Relaxed structures: Nb2AsP

In Nb2AsP, one P atom in 9 (site 2 of 2) was replaced by C, Si or Bi. All runs used one cell of 36 atoms, in which the atoms and the lattice relaxed.

Nb2AsP (C2), relaxed in r2SCAN+SOC:
{"group": "C2", "cell": {"a": 4.809, "b": 11.623, "c": 7.586, "beta": 108.21}, "sites": [["As", "2b", 0, 0.1662, 0.5], ["As", "4c", 0.1692, 0.4168, 0.3344], ["Nb", "2a", 0, 0.5028, 0], ["Nb", "2b", 0, 0.7473, 0.5], ["Nb", "4c", 0.1674, 0.001, 0.3249], ["Nb", "4c", 0.1747, 0.2493, 0.841], ["P", "2a", 0, 0.9182, 0], ["P", "4c", 0.1673, 0.6679, 0.8327]]}

C substituting for P (site 2 of 2) in Nb2AsP (C2), 1 in 9, relaxed in r2SCAN:
36
Lattice="-0.0217 5.7978 7.1629 -0.028 -5.7961 7.1616 7.1747 -5.793 -0.0255" pbc="T T T"
P 3.585 -1.947 1.181
Nb 7.143 -5.801 2.313
As 4.764 -4.826 2.375
As 1.19 -1.942 3.549
Nb 3.576 -2.873 3.564
Nb 4.799 -5.801 4.816
As 2.391 -4.841 4.752
Nb 2.409 -0.019 4.811
As 0.006 0.958 4.783
P 5.931 -7.753 5.946
P 3.588 -1.956 5.941
Nb 1.155 -2.896 6.022
Nb 6.05 -2.844 6.015
P 7.138 -10.653 7.146
Nb 2.31 -5.904 7.113
Nb 7.141 -5.839 7.148
P 4.755 -4.833 7.13
Nb 4.753 -0.025 7.143
P 2.352 0.943 7.138
Nb 1.165 2.961 8.162
Nb 5.962 -8.691 8.279
Nb 3.582 -2.892 8.282
P 5.946 -1.92 8.346
P 1.163 -1.963 8.391
Nb 4.72 -5.793 9.469
As 2.33 -4.803 9.539
Nb 2.334 -0.005 9.474
As -0.029 0.976 9.57
As 5.94 -7.72 10.717
Nb 5.946 -2.869 10.721
As 3.566 -1.902 10.715
Nb 1.177 -2.815 10.89
As 4.768 -4.817 11.924
Nb 0.038 -0.111 12.058
Nb 3.391 -2.845 13.148
C 1.16 -1.923 13.134

C substituting for P (site 2 of 2) in Nb2AsP (C2), 1 in 9, relaxed in PBEsol:
36
Lattice="-0.0249 5.7122 7.126 -0.0308 -5.7083 7.1228 7.1358 -5.7066 -0.0295" pbc="T T T"
P 3.566 -1.923 1.172
Nb 7.103 -5.708 2.3
As 4.736 -4.758 2.361
Nb 3.556 -2.825 3.544
As 1.183 -1.918 3.525
As 2.378 -4.771 4.724
Nb 4.773 -5.709 4.787
Nb 2.396 -0.017 4.781
As 0.008 0.941 4.76
P 5.892 -7.643 5.91
P 3.568 -1.932 5.906
Nb 1.146 -2.848 5.989
Nb 6.013 -2.797 5.98
P 7.096 -10.494 7.106
Nb 2.296 -5.808 7.074
Nb 7.096 -5.75 7.109
P 4.725 -4.761 7.087
Nb 4.72 -0.019 7.103
P 2.333 0.924 7.096
Nb 1.157 2.919 8.121
Nb 5.927 -8.556 8.232
Nb 3.558 -2.843 8.236
P 1.153 -1.94 8.349
P 5.911 -1.897 8.301
Nb 4.687 -5.7 9.413
Nb 2.316 0.002 9.42
As 2.31 -4.731 9.485
As -0.034 0.96 9.521
As 5.903 -7.603 10.656
Nb 5.911 -2.821 10.663
As 3.543 -1.879 10.656
Nb 1.166 -2.768 10.825
As 4.738 -4.746 11.859
Nb 0.035 -0.103 11.998
Nb 3.37 -2.798 13.078
C 1.146 -1.89 13.065

C substituting for P (site 2 of 2) in Nb2AsP (C2), 1 in 9, relaxed in r2SCAN+SOC:
36
Lattice="-0.0223 5.7988 7.1626 -0.0293 -5.7965 7.1608 7.1736 -5.7933 -0.0268" pbc="T T T"
P 3.585 -1.946 1.18
Nb 7.142 -5.801 2.312
As 4.763 -4.827 2.374
As 1.19 -1.941 3.548
Nb 3.575 -2.873 3.564
Nb 4.797 -5.801 4.814
As 2.39 -4.842 4.751
Nb 2.408 -0.018 4.81
As 0.006 0.959 4.783
P 5.93 -7.753 5.945
P 3.586 -1.955 5.94
Nb 1.154 -2.896 6.022
Nb 6.048 -2.844 6.014
P 7.136 -10.654 7.144
Nb 2.309 -5.904 7.112
Nb 7.139 -5.838 7.146
P 4.753 -4.832 7.129
Nb 4.752 -0.024 7.141
P 2.351 0.944 7.137
Nb 1.165 2.962 8.162
Nb 5.961 -8.692 8.277
Nb 3.58 -2.891 8.281
P 5.945 -1.92 8.345
P 1.161 -1.962 8.389
Nb 4.718 -5.793 9.467
As 2.328 -4.803 9.537
Nb 2.333 -0.005 9.473
As -0.03 0.977 9.569
As 5.937 -7.72 10.715
Nb 5.944 -2.868 10.72
As 3.564 -1.903 10.714
Nb 1.175 -2.815 10.889
As 4.765 -4.816 11.922
Nb 0.036 -0.11 12.056
Nb 3.389 -2.844 13.147
C 1.157 -1.924 13.133

Si substituting for P (site 2 of 2) in Nb2AsP (C2), 1 in 9, relaxed in r2SCAN:
36
Lattice="0.0052 5.806 7.2218 0.0072 -5.8055 7.2214 7.2296 -5.807 0.006" pbc="T T T"
P 3.618 -1.951 1.21
Nb 7.208 -5.819 2.351
As 4.812 -4.843 2.418
Nb 3.617 -2.869 3.615
As 1.205 -1.926 3.623
As 2.42 -4.853 4.813
As 0.016 0.984 4.809
Nb 4.848 -5.818 4.88
Nb 2.434 -0.01 4.883
P 6.037 -7.754 6.016
P 3.605 -1.949 6.02
Si 1.204 3.849 6.008
Nb 1.19 -2.898 6.073
Nb 5.976 -2.899 6.076
Nb 2.43 -5.822 7.236
P 0.013 -4.87 7.217
P 4.832 -4.861 7.233
Nb 0.01 -0.029 7.218
Nb 4.827 -0.035 7.225
P 2.415 0.963 7.224
Nb 6.055 -8.699 8.375
Nb 3.644 -2.891 8.379
P 6.046 -1.954 8.425
P 1.219 -1.946 8.417
Nb 1.238 2.908 8.4
Nb 4.805 -5.826 9.574
As 2.416 -4.846 9.645
As 7.222 -4.842 9.635
Nb 2.392 -0.013 9.572
As 6.035 -7.736 10.839
Nb 1.209 -2.873 10.794
Nb 6.029 -2.868 10.835
As 3.613 -1.931 10.848
As 4.832 -4.843 12.027
Nb 0.02 0.007 12.083
Nb 3.638 -2.898 13.306

Si substituting for P (site 2 of 2) in Nb2AsP (C2), 1 in 9, relaxed in PBEsol:
36
Lattice="-0.0021 5.7169 7.1844 0.0006 -5.7161 7.1838 7.1922 -5.7182 -0.0011" pbc="T T T"
P 3.598 -1.927 1.2
Nb 7.167 -5.727 2.331
As 4.783 -4.772 2.401
Nb 3.594 -2.816 3.594
As 1.193 -1.9 3.604
As 5.994 -1.907 3.594
As 2.403 -4.784 4.786
As 0.012 0.967 4.783
Nb 4.819 -5.725 4.85
Nb 2.418 -0.006 4.856
P 6.002 -7.639 5.977
Nb 5.933 -2.851 6.038
Nb 1.179 -2.849 6.039
P 3.579 -1.923 5.987
Si 1.193 3.778 5.974
Nb 2.413 -5.731 7.199
P 0.008 -4.799 7.178
P 4.799 -4.79 7.192
Nb 0.003 -0.025 7.181
Nb 4.795 -0.032 7.183
P 2.396 0.948 7.184
Nb 6.015 -8.559 8.325
Nb 3.617 -2.843 8.333
P 1.206 -1.92 8.37
P 6.007 -1.928 8.375
Nb 1.223 2.87 8.361
Nb 4.769 -5.736 9.52
Nb 2.37 -0.009 9.52
As 2.394 -4.778 9.593
As 7.173 -4.773 9.579
Nb 1.194 -2.822 10.729
Nb 5.986 -2.817 10.773
As 3.583 -1.905 10.789
As 4.798 -4.774 11.959
Nb 0.007 0.008 12.018
Nb 3.614 -2.849 13.232

Si substituting for P (site 2 of 2) in Nb2AsP (C2), 1 in 9, relaxed in r2SCAN+SOC:
36
Lattice="0.0002 5.8056 7.2215 0.0027 -5.8055 7.2214 7.2297 -5.8071 0.0015" pbc="T T T"
P 3.617 -1.951 1.207
Nb 7.206 -5.82 2.347
As 4.811 -4.843 2.415
Nb 3.615 -2.869 3.613
As 1.202 -1.927 3.622
As 2.417 -4.852 4.812
As 0.012 0.984 4.809
Nb 4.845 -5.819 4.877
Nb 2.431 -0.011 4.881
P 6.033 -7.754 6.012
P 3.601 -1.949 6.018
Si 1.2 3.848 6.007
Nb 1.186 -2.898 6.072
Nb 5.972 -2.899 6.072
Nb 2.426 -5.822 7.235
P 0.008 -4.869 7.217
P 4.827 -4.861 7.23
Nb 0.005 -0.029 7.219
Nb 4.823 -0.035 7.222
P 2.411 0.963 7.222
Nb 6.049 -8.698 8.371
Nb 3.639 -2.892 8.376
P 6.04 -1.954 8.421
P 1.214 -1.947 8.416
Nb 1.232 2.908 8.399
Nb 4.798 -5.827 9.571
As 2.41 -4.846 9.643
As 7.216 -4.843 9.631
Nb 2.386 -0.013 9.57
As 6.029 -7.737 10.836
Nb 1.203 -2.874 10.793
Nb 6.022 -2.869 10.831
As 3.606 -1.932 10.845
As 4.825 -4.844 12.024
Nb 0.013 0.006 12.082
Nb 3.629 -2.899 13.302

Bi substituting for P (site 2 of 2) in Nb2AsP (C2), 1 in 9, relaxed in r2SCAN:
36
Lattice="0.0057 5.8257 7.2767 0.0118 -5.8275 7.2781 7.2845 -5.8304 0.0094" pbc="T T T"
P 3.662 -1.952 1.238
Nb 7.262 -5.848 2.355
As 4.852 -4.865 2.442
Nb 3.64 -2.876 3.651
As 1.208 -1.913 3.681
As 7.271 -4.846 4.823
Nb 4.87 -5.85 4.919
As 2.433 -4.85 4.86
Nb 2.438 0.002 4.943
Bi 1.207 3.82 6.045
P 6.115 -7.767 6.061
Nb 5.895 -2.955 6.112
Nb 1.2 -2.896 6.115
P 3.602 -1.94 6.078
Nb 2.51 -5.772 7.338
P 0.024 -4.864 7.264
P 4.879 -4.897 7.301
Nb 0.024 -0.015 7.258
Nb 4.874 -0.043 7.289
P 2.464 0.963 7.31
Nb 6.112 -8.726 8.441
Nb 3.669 -2.909 8.444
P 1.24 -1.931 8.444
P 6.092 -1.989 8.495
Nb 1.28 2.875 8.591
Nb 4.852 -5.849 9.654
As 2.452 -4.891 9.737
As 7.274 -4.877 9.697
Nb 2.42 -0.022 9.66
Nb 1.203 -2.924 10.735
As 6.076 -7.764 10.921
Nb 6.081 -2.884 10.924
As 3.643 -1.971 10.933
Nb 7.256 -5.737 12.129
As 4.854 -4.876 12.116
Nb 3.797 -2.947 13.441

Bi substituting for P (site 2 of 2) in Nb2AsP (C2), 1 in 9, relaxed in PBEsol:
36
Lattice="0.0051 5.7491 7.2319 0.009 -5.7501 7.2327 7.2378 -5.7521 0.0075" pbc="T T T"
P 3.639 -1.93 1.231
Nb 7.215 -5.766 2.336
As 4.819 -4.8 2.426
Nb 3.614 -2.831 3.63
As 6.025 -1.916 3.62
As 1.198 -1.889 3.661
As 2.414 -4.791 4.83
As 7.22 -4.782 4.785
Nb 4.835 -5.768 4.887
Nb 2.418 0.011 4.914
P 6.077 -7.664 6.019
P 3.573 -1.914 6.041
Bi 1.198 3.76 6.006
Nb 1.192 -2.854 6.077
Nb 5.853 -2.912 6.072
P 0.023 -4.803 7.216
Nb 0.025 -0.006 7.21
Nb 4.844 -0.037 7.242
Nb 2.491 -5.696 7.292
P 4.847 -4.837 7.256
P 2.45 0.951 7.268
Nb 6.073 -8.605 8.385
Nb 3.645 -2.868 8.393
P 6.053 -1.966 8.44
P 1.233 -1.905 8.388
Nb 1.272 2.843 8.54
Nb 4.82 -5.767 9.594
As 7.225 -4.815 9.634
Nb 2.404 -0.016 9.602
As 2.434 -4.832 9.677
Nb 1.191 -2.882 10.664
Nb 6.039 -2.841 10.854
As 3.615 -1.949 10.867
As 4.818 -4.815 12.038
Nb 7.206 -5.657 12.051
Nb 3.773 -2.903 13.36

Bi substituting for P (site 2 of 2) in Nb2AsP (C2), 1 in 9, relaxed in r2SCAN+SOC:
36
Lattice="0.0041 5.8318 7.2732 0.0111 -5.8322 7.2735 7.281 -5.8364 0.0078" pbc="T T T"
P 3.659 -1.954 1.235
Nb 7.258 -5.854 2.353
As 4.849 -4.869 2.439
Nb 3.639 -2.879 3.647
As 1.207 -1.916 3.677
As 7.267 -4.851 4.818
Nb 4.866 -5.855 4.916
As 2.431 -4.853 4.856
Nb 2.436 0.001 4.94
Bi 1.205 3.827 6.042
P 6.11 -7.774 6.055
Nb 5.892 -2.959 6.109
Nb 1.199 -2.898 6.112
P 3.6 -1.942 6.073
Nb 2.507 -5.777 7.333
P 0.024 -4.866 7.259
P 4.876 -4.901 7.296
Nb 0.023 -0.015 7.255
Nb 4.87 -0.042 7.284
P 2.461 0.964 7.305
Nb 6.108 -8.734 8.434
Nb 3.667 -2.912 8.438
P 1.239 -1.933 8.441
P 6.087 -1.99 8.49
Nb 1.277 2.878 8.585
Nb 4.848 -5.854 9.648
As 2.449 -4.893 9.73
As 7.27 -4.88 9.69
Nb 2.417 -0.021 9.655
Nb 1.202 -2.927 10.73
As 6.073 -7.771 10.914
Nb 6.076 -2.887 10.916
As 3.64 -1.971 10.926
Nb 7.25 -5.741 12.121
As 4.849 -4.879 12.108
Nb 3.792 -2.95 13.432
